Relaxed structures: CdZnCl4

Biaxial strain was applied to a sheet of CdZnCl4 in its plane. Positive strain is tensile. Only the atoms relaxed in the strained cells.

A sheet of CdZnCl4, +0.5% biaxial strain in its plane, relaxed in PBE (GPAW):
6
Lattice="6.5425 0 0 0 3.752 0 0 0 15.8705" pbc="T T F"
Cl 2.045 0 6.522
Cl 5.545 1.876 6.56
Zn 0 0 7.935
Cd 3.271 1.876 7.935
Cl 4.497 0 9.349
Cl 0.997 1.876 9.311

A sheet of CdZnCl4, +1% biaxial strain in its plane, relaxed in PBE (GPAW):
6
Lattice="6.575 0 0 0 3.7707 0 0 0 15.8705" pbc="T T F"
Cl 2.055 0 6.532
Cl 5.573 1.885 6.566
Zn 0 0 7.935
Cd 3.288 1.885 7.935
Cl 4.52 0 9.339
Cl 1.002 1.885 9.304

A sheet of CdZnCl4, +2% biaxial strain in its plane, relaxed in PBE (GPAW):
6
Lattice="6.6401 0 0 0 3.808 0 0 0 15.8705" pbc="T T F"
Cl 2.076 0 6.552
Cl 5.629 1.904 6.579
Zn 0 0 7.935
Cd 3.32 1.904 7.935
Cl 4.564 0 9.318
Cl 1.011 1.904 9.291
